Relaxed structures: Zn2PI

One point defect at a time was put into a sheet of Zn2PI: Zn vacancy (3-fold site); I vacancy. The perfect cell has 36 atoms. Its lattice was held, and the atoms relaxed.

A sheet of Zn2PI, relaxed in PBE (GPAW):
36
Lattice="12.2682 0 0 -6.1341 10.6246 0 0 0 16.861" pbc="T T F"
Zn 2.045 1.181 6.51
Zn 6.134 1.181 6.51
Zn 10.224 1.181 6.51
Zn 0 4.722 6.51
Zn 4.089 4.722 6.51
Zn 8.179 4.722 6.51
Zn -2.045 8.264 6.51
Zn 2.045 8.264 6.51
Zn 6.134 8.264 6.51
P 0 2.361 6.582
P 4.089 2.361 6.582
P 8.179 2.361 6.582
P -2.045 5.903 6.582
P 2.045 5.903 6.582
P 6.134 5.903 6.582
P -4.089 9.444 6.582
P 0 9.444 6.582
P 4.089 9.444 6.582
Zn 0 2.361 8.857
Zn 4.089 2.361 8.857
Zn 8.179 2.361 8.857
Zn -2.045 5.903 8.857
Zn 2.045 5.903 8.857
Zn 6.134 5.903 8.857
Zn -4.089 9.444 8.857
Zn 0 9.444 8.857
Zn 4.089 9.444 8.857
I 0 0 10.365
I 4.089 0 10.365
I 8.179 0 10.365
I -2.045 3.542 10.365
I 2.045 3.542 10.365
I 6.134 3.542 10.365
I -4.089 7.083 10.365
I 0 7.083 10.365
I 4.089 7.083 10.365

A neutral Zn vacancy (3-fold site) in a sheet of Zn2PI, 36-atom cell, spin-polarized, relaxed in PBE (GPAW):
35
Lattice="12.2682 0 0 -6.1341 10.6246 0 0 0 16.861" pbc="T T F"
Zn 6.105 1.187 6.512
Zn 10.252 1.187 6.512
P 0.015 2.353 6.527
P 4.075 2.353 6.527
Zn 0.008 4.693 6.512
Zn 4.081 4.693 6.512
Zn 8.179 4.722 6.525
Zn -2.065 8.285 6.512
Zn 2.045 8.264 6.513
Zn 6.155 8.285 6.512
P -4.089 9.461 6.527
P 8.179 2.368 6.619
P -2.051 5.899 6.619
P 2.045 5.904 6.589
P 6.14 5.899 6.619
P 0.001 9.444 6.589
P 4.088 9.444 6.589
Zn 0.034 2.342 8.787
Zn 4.056 2.342 8.787
Zn -4.089 9.483 8.787
Zn 8.179 2.391 8.907
Zn -2.071 5.888 8.907
Zn 2.045 5.893 8.87
Zn 6.16 5.888 8.907
Zn -0.008 9.449 8.87
Zn 4.097 9.449 8.87
I 0.008 0.005 10.343
I 4.081 0.005 10.343
I 2.045 3.532 10.343
I 8.179 0 10.366
I -2.042 3.54 10.385
I 6.131 3.54 10.385
I -4.089 7.086 10.385
I 0 7.083 10.366
I 4.089 7.083 10.366

A neutral I vacancy in a sheet of Zn2PI, 36-atom cell, relaxed in PBE (GPAW):
35
Lattice="12.2682 0 0 -6.1341 10.6246 0 0 0 16.861" pbc="T T F"
Zn 2.049 1.183 6.4
Zn 10.219 1.183 6.4
Zn 6.134 8.258 6.4
Zn 6.134 1.177 6.502
Zn 4.087 4.724 6.502
Zn 8.182 4.724 6.502
P 0 2.342 6.579
P 4.091 2.362 6.565
P 8.178 2.362 6.565
Zn 0 4.709 6.608
P 6.134 5.901 6.565
Zn -2.056 8.27 6.608
Zn 2.056 8.27 6.608
P -4.106 9.454 6.579
P 4.106 9.454 6.579
P -2.043 5.903 6.683
P 2.043 5.903 6.683
P 0 9.442 6.683
Zn 0 1.573 8.801
Zn -4.772 9.838 8.801
Zn 4.772 9.838 8.801
Zn 4.047 2.337 8.868
Zn 8.221 2.337 8.868
Zn 6.134 5.951 8.868
Zn -2.084 5.88 8.983
Zn 2.084 5.88 8.983
Zn 0 9.489 8.983
I 3.969 0.005 10.302
I 8.299 0.005 10.302
I 1.989 3.435 10.302
I 10.28 3.435 10.302
I 6.134 3.542 10.278
I 4.153 7.185 10.302
I 8.115 7.185 10.302
I 0 7.083 10.419
